Crystal record: ScZn2Ge (P4/mmm)

ScZn2Ge was modelled from HfZn2Ga (P4/mmm) by replacing Ga by Ge, then replacing Hf by Sc.

How was it computed?
The geometry is from PBEsol (VASP, 500 eV cutoff) under symmetry constraints. Values from the machine-learned potential SevenNet-0 and PBE (our DFT code) follow a separate relaxation.

Computing times, on virtual CPUs of a shared Intel Xeon (Granite Rapids) server
Method | k-points | One run
PBEsol (VASP) | 10×10×9 | not given
PBE (our DFT code) | 10×10×9 | 11 s on 1 CPU
r2SCAN (our DFT code) | 10×10×9 | 52 s on 1 CPU
SevenNet-0 | n/a | under 1 s on 1 CPU
One run is the wall time to compute the 4-atom cell from scratch, at fixed geometry with those k-points, plus any analysis of its bands, orbitals and charges, which differs between methods.

The density of states is a broadened average over interpolated bands, and can be 20% or more from the value at the Fermi level itself. The Fermi velocity is from interpolated bands, which at times puts it 10 to 20% too low.

Where are the atoms?
Tetragonal, P4/mmm (No. 123), with a = 3.917 Å, c = 4.165 Å
Zn 2e (0, 1/2, 1/2)
Ge 1a (0, 0, 0)
Sc 1c (1/2, 1/2, 0)

What does the calculation predict?
Property | PBEsol | SevenNet-0 | PBE
Formation energy (eV/atom) | −0.462 | −0.450 | n/a
Volume per atom (Å³) | 15.98 | 16.93 | 16.80
Bulk modulus (GPa) | n/a | 91 | n/a
Density of states at E_F (states/eV per atom) | 0.28 | n/a | 0.29
Mean Fermi velocity (10⁵ m/s) | 8.6 | n/a | 8.5

It has no band gap in PBEsol.

What is known of its stability?
At 0 K, SevenNet-0 finds no imaginary vibration in a supercell of 32 atoms.